Relaxed structures: YMn2GeC

Films of YMn2GeC with (100) faces were cut to different thicknesses. Each has the bulk's composition, and bare surfaces. Indices refer to the conventional cell of the ordered crystal (Cmcm). The in-plane lattice was held at the bulk's, and all atoms relaxed.

The (100) surface of YMn2GeC (Cmcm), 3.7 Å film, spin-polarized, relaxed in PBEsol:
20
Lattice="10.5303 0 0 0 7.0391 0 0 0 14.8531" pbc="T T F"
Ge 8.045 1.76 6.263
Ge 2.485 5.279 6.263
C 5.265 0 6.694
Mn 3.54 0.468 6.68
Y 0.553 1.76 6.683
Mn 3.54 3.052 6.68
C 5.265 3.52 6.694
Mn 6.99 3.987 6.68
Y 9.978 5.279 6.683
Mn 6.99 6.572 6.68
C 0 0 8.159
Mn 8.805 0.468 8.173
Y 5.818 1.76 8.17
Mn 8.805 3.052 8.173
C 0 3.52 8.159
Mn 1.725 3.987 8.173
Y 4.712 5.279 8.17
Mn 1.725 6.572 8.173
Ge 2.78 1.76 8.591
Ge 7.75 5.279 8.591

The (100) surface of YMn2GeC (Cmcm), 5.6 Å film, spin-polarized, relaxed in PBEsol:
30
Lattice="10.5303 0 0 0 7.0391 0 0 0 16.7062" pbc="T T F"
Ge 8.096 1.76 6.445
Ge 2.434 5.279 6.445
Mn 3.533 0.399 6.526
Mn 3.533 3.121 6.526
Mn 6.997 3.918 6.526
Mn 6.997 6.64 6.526
C 5.265 0 6.605
C 5.265 3.52 6.605
Y 0.509 1.76 6.694
Y 10.022 5.279 6.694
C 0 0 8.353
Mn 8.768 0.422 8.353
Ge 2.807 1.76 8.353
Y 5.734 1.76 8.353
Mn 8.768 3.097 8.353
C 0 3.52 8.353
Mn 1.762 3.942 8.353
Y 4.796 5.279 8.353
Ge 7.723 5.279 8.353
Mn 1.762 6.617 8.353
Y 0.509 1.76 10.013
Y 10.022 5.279 10.013
C 5.265 0 10.101
C 5.265 3.52 10.101
Mn 3.533 0.399 10.18
Mn 3.533 3.121 10.18
Mn 6.997 3.918 10.18
Mn 6.997 6.64 10.18
Ge 8.096 1.76 10.261
Ge 2.434 5.279 10.261

The (100) surface of YMn2GeC (Cmcm), 7.4 Å film, spin-polarized, relaxed in PBEsol:
40
Lattice="10.5303 0 0 0 7.0391 0 0 0 18.5593" pbc="T T F"
Ge 8.072 1.76 6.401
Ge 2.458 5.279 6.401
Mn 3.536 0.411 6.538
Mn 3.536 3.108 6.538
Mn 6.994 3.931 6.538
Mn 6.994 6.628 6.538
C 5.265 0 6.669
Y 0.527 1.76 6.709
C 5.265 3.52 6.669
Y 10.003 5.279 6.709
C 0 0 8.314
Mn 8.77 0.417 8.288
Mn 8.77 3.103 8.288
C 0 3.52 8.314
Mn 1.76 3.936 8.288
Mn 1.76 6.622 8.288
Ge 2.812 1.76 8.417
Y 5.726 1.76 8.367
Y 4.804 5.279 8.367
Ge 7.718 5.279 8.417
Ge 8.078 1.76 10.142
Ge 2.453 5.279 10.142
C 5.265 0 10.245
Y 0.461 1.76 10.192
C 5.265 3.52 10.245
Y 10.069 5.279 10.192
Mn 3.505 0.417 10.272
Mn 3.505 3.103 10.272
Mn 7.025 3.936 10.272
Mn 7.025 6.622 10.272
C 0 0 11.891
Y 5.792 1.76 11.85
C 0 3.52 11.891
Y 4.738 5.279 11.85
Mn 8.801 0.411 12.021
Mn 8.801 3.108 12.021
Mn 1.729 3.931 12.021
Mn 1.729 6.628 12.021
Ge 2.807 1.76 12.159
Ge 7.723 5.279 12.159
